Relaxed structures: RuCoSi4

Hydrostatic pressure was applied to RuCoSi4. The atoms and the lattice relaxed at each pressure.

RuCoSi4 (P4/mmm), at 4 GPa, relaxed in PBE (Quantum ESPRESSO):
{"group": "P4/mmm", "cell": {"a": 3.706, "c": 5.94}, "sites": [["Co", "1a", 0, 0, 0], ["Ru", "1d", 0.5, 0.5, 0.5], ["Si", "4i", 0, 0.5, 0.2265]]}

RuCoSi4 (P4/mmm), at 8 GPa, relaxed in PBE (Quantum ESPRESSO):
{"group": "P4/mmm", "cell": {"a": 3.678, "c": 5.915}, "sites": [["Co", "1a", 0, 0, 0], ["Ru", "1d", 0.5, 0.5, 0.5], ["Si", "4i", 0, 0.5, 0.2265]]}

RuCoSi4 (P4/mmm), at 12 GPa, relaxed in PBE (Quantum ESPRESSO):
{"group": "P4/mmm", "cell": {"a": 3.653, "c": 5.889}, "sites": [["Co", "1a", 0, 0, 0], ["Ru", "1d", 0.5, 0.5, 0.5], ["Si", "4i", 0, 0.5, 0.2264]]}

RuCoSi4 (P4/mmm), at 16 GPa, relaxed in PBE (Quantum ESPRESSO):
{"group": "P4/mmm", "cell": {"a": 3.63, "c": 5.867}, "sites": [["Co", "1a", 0, 0, 0], ["Ru", "1d", 0.5, 0.5, 0.5], ["Si", "4i", 0, 0.5, 0.2263]]}
